Relaxed structures: Cu6GaSb

Shear strain was applied to Cu6GaSb between [001] and [100]. The strain is the decrease of the right angle between them, in hundredths of a radian. Indices refer to the conventional cell of the ordered crystal (Pmm2). Only the atoms relaxed in the strained cells.

Cu6GaSb (Pmm2), relaxed in r2SCAN (VASP):
{"group": "Pmm2", "cell": {"a": 4.21, "b": 5.487, "c": 4.609}, "sites": [["Cu", "1b", 0, 0.5, 0.6669], ["Cu", "1c", 0.5, 0, 0.3028], ["Cu", "2g", 0, 0.2671, 0.1682], ["Cu", "2h", 0.5, 0.2682, 0.8437], ["Ga", "1d", 0.5, 0.5, 0.3334], ["Sb", "1a", 0, 0, 0.6731]]}

Cu6GaSb (Pmm2), relaxed in PBEsol (VASP):
{"group": "Pmm2", "cell": {"a": 4.194, "b": 5.438, "c": 4.602}, "sites": [["Cu", "1b", 0, 0.5, 0.6671], ["Cu", "1c", 0.5, 0, 0.3034], ["Cu", "2g", 0, 0.2661, 0.1668], ["Cu", "2h", 0.5, 0.2668, 0.8448], ["Ga", "1d", 0.5, 0.5, 0.3357], ["Sb", "1a", 0, 0, 0.6705]]}

Cu6GaSb (Pmm2), relaxed in AM05 (SIESTA):
{"group": "Pmm2", "cell": {"a": 4.201, "b": 5.449, "c": 4.603}, "sites": [["Cu", "1b", 0, 0.5, 0.6728], ["Cu", "1c", 0.5, 0, 0.2959], ["Cu", "2g", 0, 0.2666, 0.1671], ["Cu", "2h", 0.5, 0.2679, 0.8447], ["Ga", "1d", 0.5, 0.5, 0.3372], ["Sb", "1a", 0, 0, 0.6706]]}

Cu6GaSb (Pmm2), +2.25% shear strain between [001] and [100], relaxed in r2SCAN (VASP):
{"group": "Pm", "cell": {"a": 4.211, "b": 5.487, "c": 4.609, "beta": 91.29}, "sites": [["Cu", "1a", 0.5006, 0, 0.6977], ["Cu", "1b", 0.0015, 0.5, 0.3326], ["Cu", "2c", 0.5002, 0.2683, 0.1566], ["Cu", "2c", 0.9988, 0.2672, 0.8315], ["Ga", "1b", 0.4995, 0.5, 0.6668], ["Sb", "1a", 0.0004, 0, 0.3268]]}

Cu6GaSb (Pmm2), +2.25% shear strain between [001] and [100], relaxed in PBEsol (VASP):
{"group": "Pm", "cell": {"a": 4.194, "b": 5.438, "c": 4.602, "beta": 91.29}, "sites": [["Cu", "1a", 0.5006, 0, 0.697], ["Cu", "1b", 0.0014, 0.5, 0.3325], ["Cu", "2c", 0.5001, 0.2668, 0.1554], ["Cu", "2c", 0.9988, 0.2661, 0.833], ["Ga", "1b", 0.4996, 0.5, 0.6644], ["Sb", "1a", 0.0005, 0, 0.3294]]}

Cu6GaSb (Pmm2), +2.25% shear strain between [001] and [100], relaxed in AM05 (SIESTA):
{"group": "Pm", "cell": {"a": 4.201, "b": 5.449, "c": 4.604, "beta": 91.29}, "sites": [["Cu", "1a", 0.5007, 0, 0.7042], ["Cu", "1b", 0.0007, 0.5, 0.3273], ["Cu", "2c", 0.4998, 0.2681, 0.1554], ["Cu", "2c", 0.9993, 0.2667, 0.8327], ["Ga", "1b", 0.5001, 0.5, 0.6629], ["Sb", "1a", 0.0004, 0, 0.3292]]}

Cu6GaSb (Pmm2), +4.5% shear strain between [001] and [100], relaxed in r2SCAN (VASP):
{"group": "Pm", "cell": {"a": 4.212, "b": 5.487, "c": 4.61, "beta": 92.58}, "sites": [["Cu", "1a", 0.5011, 0, 0.6989], ["Cu", "1b", 0.0029, 0.5, 0.3313], ["Cu", "2c", 0.5002, 0.2683, 0.1573], ["Cu", "2c", 0.9978, 0.2672, 0.8307], ["Ga", "1b", 0.499, 0.5, 0.6675], ["Sb", "1a", 0.0009, 0, 0.3265]]}

Cu6GaSb (Pmm2), +4.5% shear strain between [001] and [100], relaxed in PBEsol (VASP):
{"group": "Pm", "cell": {"a": 4.195, "b": 5.438, "c": 4.603, "beta": 92.58}, "sites": [["Cu", "1a", 0.5011, 0, 0.6981], ["Cu", "1b", 0.0029, 0.5, 0.3313], ["Cu", "2c", 0.5002, 0.2669, 0.1562], ["Cu", "2c", 0.9978, 0.2661, 0.8321], ["Ga", "1b", 0.4992, 0.5, 0.6651], ["Sb", "1a", 0.0009, 0, 0.3289]]}

Cu6GaSb (Pmm2), +4.5% shear strain between [001] and [100], relaxed in AM05 (SIESTA):
{"group": "Pm", "cell": {"a": 4.202, "b": 5.449, "c": 4.605, "beta": 92.58}, "sites": [["Cu", "1a", 0.5019, 0, 0.7049], ["Cu", "1b", 0.0016, 0.5, 0.3263], ["Cu", "2c", 0.4997, 0.2681, 0.1563], ["Cu", "2c", 0.9984, 0.2667, 0.8319], ["Ga", "1b", 0.4992, 0.5, 0.6638], ["Sb", "1a", 0.0009, 0, 0.3287]]}

Cu6GaSb (Pmm2), +6.75% shear strain between [001] and [100], relaxed in r2SCAN (VASP):
{"group": "Pm", "cell": {"a": 4.213, "b": 5.487, "c": 4.612, "beta": 93.87}, "sites": [["Cu", "1a", 0.5015, 0, 0.7003], ["Cu", "1b", 0.0044, 0.5, 0.3295], ["Cu", "2c", 0.5002, 0.2683, 0.1584], ["Cu", "2c", 0.9969, 0.2671, 0.8294], ["Ga", "1b", 0.4984, 0.5, 0.669], ["Sb", "1a", 0.0013, 0, 0.3257]]}

Cu6GaSb (Pmm2), +6.75% shear strain between [001] and [100], relaxed in PBEsol (VASP):
{"group": "Pm", "cell": {"a": 4.197, "b": 5.438, "c": 4.604, "beta": 93.87}, "sites": [["Cu", "1a", 0.5015, 0, 0.6996], ["Cu", "1b", 0.0043, 0.5, 0.3294], ["Cu", "2c", 0.5001, 0.2669, 0.1576], ["Cu", "2c", 0.9969, 0.2661, 0.8306], ["Ga", "1b", 0.4987, 0.5, 0.6666], ["Sb", "1a", 0.0014, 0, 0.328]]}

Cu6GaSb (Pmm2), +6.75% shear strain between [001] and [100], relaxed in AM05 (SIESTA):
{"group": "Pm", "cell": {"a": 4.203, "b": 5.449, "c": 4.606, "beta": 93.87}, "sites": [["Cu", "1a", 0.5032, 0, 0.7065], ["Cu", "1b", 0.0024, 0.5, 0.3245], ["Cu", "2c", 0.4991, 0.2682, 0.1577], ["Cu", "2c", 0.9982, 0.2666, 0.8304], ["Ga", "1b", 0.4986, 0.5, 0.6653], ["Sb", "1a", 0.0013, 0, 0.3276]]}
